Trigonal Mg6HgS6Se from first principles

This crystal was derived from Cd6HgS6Se (R3m; itself made from CdS by substitution) by replacing Cd by Mg.

Method
Structure relaxed by HSE06 in our DFT code. Also run on that structure: the hybrid DD-r2SCANH+SOC (our DFT code). Relaxed separately: r2SCAN (our DFT code).

Computing times, on virtual CPUs of a shared AMD EPYC server
Method | k-points | One run
HSE06 (our DFT code) | 4×4×4 | 69 s on 4 CPUs
r2SCAN (our DFT code) | 7×7×7 | 3 min on 1 CPU
TASK (VASP) | 7×7×7 | not given
r2SCAN+rVV10 (our DFT code) | 7×7×7 | 62 s on 4 CPUs
DD-r2SCANH+SOC (our DFT code) | 4×4×4 | 4.7 min on 16 CPUs
One run is the wall time to compute the 14-atom cell from scratch, at fixed geometry with those k-points, plus any analysis of its bands, orbitals and charges, which differs between methods. One run of DD-r2SCANH+SOC (our DFT code) leaves out the run for its permittivity. Semilocal runs correct the energies, forces and stresses of HSE06 (our DFT code) for a coarse k-mesh, and a single run's time leaves them out.

The formation energy's elemental references include the S8 molecule. DD-r2SCANH is a dielectric-dependent global hybrid on r2SCAN, whose share of exact exchange is 1/ε∞. By the cell's electronic permittivity in r2SCAN, 1/ε∞ is 22.9%. The HSE06 k-mesh is coarse, which can put its gap about 0.05 eV off.

Structure
The crystal is trigonal, R3m (No. 160, hexagonal axes), with a = 4.063 Å, c = 69.478 Å. Its sites are S 3a (0, 0, 0.0327), 3a (0, 0, 0.4667), 3a (0, 0, 0.1799), 3a (0, 0, 0.8932), 3a (0, 0, 0.6064), 3a (0, 0, 0.3196); Se 3a (0, 0, 0.7513); Mg 3a (0, 0, 0.9975), 3a (0, 0, 0.4314), 3a (0, 0, 0.1446), 3a (0, 0, 0.8579), 3a (0, 0, 0.5711), 3a (0, 0, 0.2844); Hg 3a (0, 0, 0.7132). Hg has 3 S at 2.53 and 1 Se at 2.65 Å.

Properties
Property | HSE06 | r2SCAN | DD-r2SCANH+SOC
Band gap (eV) | 2.23 | 1.67 | 2.99
Formation energy (eV/atom) | −1.358 | −1.429 | n/a
Volume per atom (Å³) | 23.65 | 23.64 | n/a
Harmonic-mean electron mass (m_e) | n/a | 0.290 | n/a
Harmonic-mean hole mass (m_e) | n/a | 0.53 | n/a

In HSE06 the gap is direct. Local-orbital LDA in the program CP2K disagrees on the harmonic-mean electron mass, giving 0.190 m_e.

Stability
At 0 K, HSE06 finds no imaginary vibration at the zone centre, though PBEsol in our DFT code finds a vibration that is very soft or unstable.